Relaxed structures: InGaSb2

Biaxial strain was applied to InGaSb2 in the (0001) plane. Positive strain is tensile. The atoms and the rest of the lattice relaxed, so that the only stress is the imposed one.

InGaSb2 (P3m1), -1% biaxial strain in the (0001) plane, relaxed in PBEsol (GPAW):
{"group": "P3m1", "cell": {"a": 4.398, "c": 7.375}, "sites": [["Ga", "1a", 0, 0, 0.5029], ["In", "1c", "2/3", "1/3", 0.007], ["Sb", "1a", 0, 0, 0.8623], ["Sb", "1c", "2/3", "1/3", 0.3879]]}

InGaSb2 (P3m1), +1% biaxial strain in the (0001) plane, relaxed in PBEsol (GPAW):
{"group": "P3m1", "cell": {"a": 4.487, "c": 7.303}, "sites": [["Ga", "1a", 0, 0, 0.5009], ["In", "1c", "2/3", "1/3", 0.0041], ["Sb", "1a", 0, 0, 0.8651], ["Sb", "1c", "2/3", "1/3", 0.3899]]}

InGaSb2 (P3m1), +2% biaxial strain in the (0001) plane, relaxed in PBEsol (GPAW):
{"group": "P3m1", "cell": {"a": 4.531, "c": 7.262}, "sites": [["Ga", "1a", 0, 0, 0.4998], ["In", "1c", "2/3", "1/3", 0.0025], ["Sb", "1a", 0, 0, 0.8667], ["Sb", "1c", "2/3", "1/3", 0.391]]}

InGaSb2 (P3m1), +2% biaxial strain in the (0001) plane, other dimensions held, relaxed in PBEsol (GPAW):
{"group": "P3m1", "cell": {"a": 4.531, "c": 7.339}, "sites": [["Ga", "1a", 0, 0, 0.5011], ["In", "1c", "2/3", "1/3", 0.0033], ["Sb", "1a", 0, 0, 0.8658], ["Sb", "1c", "2/3", "1/3", 0.3899]]}
